Relaxed structures: Ti2TaNbAl12

One point defect at a time was put into Ti2TaNbAl12: Al vacancy (site 1 of 6); Ti vacancy; Ta-on-Ti antisite. The perfect cell has 32 atoms. Its lattice was held, and the atoms relaxed.

A neutral Al vacancy (site 1 of 6) in Ti2TaNbAl12 (Pmmm), 32-atom cell, relaxed in r2SCAN (VASP):
{"group": "Fmm2", "cell": {"a": 7.647, "b": 17.13, "c": 15.293}, "sites": [["Al", "4a", 0, 0, 0.1219], ["Al", "4a", 0, 0, 0.3756], ["Al", "4a", 0, 0, 0.627], ["Al", "8b", 0.25, 0.25, 0.2506], ["Al", "8b", 0.25, 0.25, 0.4994], ["Al", "8c", 0, 0.1222, 0.7516], ["Al", "8c", 0, 0.1227, 0.9984], ["Al", "8c", 0, 0.1252, 0.2501], ["Al", "8c", 0, 0.1254, 0.4998], ["Al", "16e", 0.2479, 0.1224, 0.8749], ["Al", "16e", 0.2499, 0.1252, 0.1251], ["Nb", "8d", 0.2458, 0, 0.5014], ["Ta", "8d", 0.2456, 0, 0.2488], ["Ti", "8c", 0, 0.2493, 0.8748], ["Ti", "8c", 0, 0.2499, 0.6252]]}

A neutral Al vacancy (site 1 of 6) in Ti2TaNbAl12 (Pmmm), 32-atom cell, relaxed in PBEsol (GPAW):
{"group": "Fmm2", "cell": {"a": 7.643, "b": 17.133, "c": 15.286}, "sites": [["Al", "4a", 0, 0, 0.1221], ["Al", "4a", 0, 0, 0.3756], ["Al", "4a", 0, 0, 0.6266], ["Al", "8b", 0.25, 0.25, 0.2507], ["Al", "8b", 0.25, 0.25, 0.4993], ["Al", "8c", 0, 0.122, 0.7518], ["Al", "8c", 0, 0.1223, 0.9982], ["Al", "8c", 0, 0.1253, 0.2503], ["Al", "8c", 0, 0.1255, 0.4996], ["Al", "16e", 0.2472, 0.1222, 0.8749], ["Al", "16e", 0.2499, 0.1253, 0.125], ["Nb", "8d", 0.2459, 0, 0.5013], ["Ta", "8d", 0.246, 0, 0.2489], ["Ti", "8c", 0, 0.2492, 0.8748], ["Ti", "8c", 0, 0.2499, 0.6252]]}

A neutral Ti vacancy in Ti2TaNbAl12 (Pmmm), 32-atom cell, relaxed in r2SCAN (VASP):
{"group": "Fmm2", "cell": {"a": 7.647, "b": 17.13, "c": 15.293}, "sites": [["Al", "8c", 0, 0.1232, 0.7518], ["Al", "8c", 0, 0.1237, 0.4982], ["Al", "8c", 0, 0.1246, 0.2515], ["Al", "8c", 0, 0.125, 0.9984], ["Al", "8c", 0, 0.2468, 0.1253], ["Al", "8c", 0, 0.2499, 0.8746], ["Al", "8d", 0.2399, 0, 0.0049], ["Al", "8d", 0.2401, 0, 0.2453], ["Al", "16e", 0.2429, 0.1252, 0.6248], ["Al", "16e", 0.2499, 0.1236, 0.3752], ["Nb", "8b", 0.25, 0.25, 0.2491], ["Ta", "8b", 0.25, 0.25, 0.0007], ["Ti", "4a", 0, 0, 0.3756], ["Ti", "4a", 0, 0, 0.6248], ["Ti", "4a", 0, 0, 0.8749]]}

A neutral Ti vacancy in Ti2TaNbAl12 (Pmmm), 32-atom cell, relaxed in PBEsol (GPAW):
{"group": "Fmm2", "cell": {"a": 7.643, "b": 17.133, "c": 15.286}, "sites": [["Al", "8c", 0, 0.1231, 0.7519], ["Al", "8c", 0, 0.1235, 0.4982], ["Al", "8c", 0, 0.1248, 0.2515], ["Al", "8c", 0, 0.1251, 0.9984], ["Al", "8c", 0, 0.2471, 0.1254], ["Al", "8c", 0, 0.2499, 0.8745], ["Al", "8d", 0.2392, 0, 0.0052], ["Al", "8d", 0.2393, 0, 0.245], ["Al", "16e", 0.243, 0.1253, 0.6249], ["Al", "16e", 0.2499, 0.1235, 0.3751], ["Nb", "8b", 0.25, 0.25, 0.2491], ["Ta", "8b", 0.25, 0.25, 0.0007], ["Ti", "4a", 0, 0, 0.3758], ["Ti", "4a", 0, 0, 0.6248], ["Ti", "4a", 0, 0, 0.8746]]}

A neutral Ta-on-Ti antisite in Ti2TaNbAl12 (Pmmm), 32-atom cell, relaxed in r2SCAN (VASP):
{"group": "Fmm2", "cell": {"a": 7.647, "b": 17.13, "c": 15.293}, "sites": [["Al", "8c", 0, 0.1242, 0.7498], ["Al", "8c", 0, 0.1243, 0.2502], ["Al", "8c", 0, 0.1246, 0.5002], ["Al", "8c", 0, 0.1247, 0.9998], ["Al", "8c", 0, 0.25, 0.8747], ["Al", "8c", 0, 0.25, 0.6253], ["Al", "8d", 0.2483, 0, 0.7508], ["Al", "8d", 0.2483, 0, 0.4992], ["Al", "16e", 0.2499, 0.1245, 0.6248], ["Al", "16e", 0.25, 0.1243, 0.8752], ["Nb", "8b", 0.25, 0.25, 0.2499], ["Ta", "4a", 0, 0, 0.1249], ["Ta", "8b", 0.25, 0.25, 0.0001], ["Ti", "4a", 0, 0, 0.3751], ["Ti", "4a", 0, 0, 0.6249], ["Ti", "4a", 0, 0, 0.8751]]}

A neutral Ta-on-Ti antisite in Ti2TaNbAl12 (Pmmm), 32-atom cell, relaxed in PBEsol (GPAW):
{"group": "Fmm2", "cell": {"a": 7.643, "b": 17.133, "c": 15.286}, "sites": [["Al", "8c", 0, 0.1242, 0.7498], ["Al", "8c", 0, 0.1243, 0.2502], ["Al", "8c", 0, 0.1245, 0.5002], ["Al", "8c", 0, 0.1246, 0.9998], ["Al", "8c", 0, 0.2499, 0.1254], ["Al", "8c", 0, 0.25, 0.8746], ["Al", "8d", 0.2481, 0, 0.7508], ["Al", "8d", 0.2481, 0, 0.4991], ["Al", "16e", 0.2498, 0.1245, 0.6249], ["Al", "16e", 0.25, 0.1242, 0.8751], ["Nb", "8b", 0.25, 0.25, 0.25], ["Ta", "4a", 0, 0, 0.1249], ["Ta", "8b", 0.25, 0.25, 0.0001], ["Ti", "4a", 0, 0, 0.375], ["Ti", "4a", 0, 0, 0.6249], ["Ti", "4a", 0, 0, 0.8752]]}
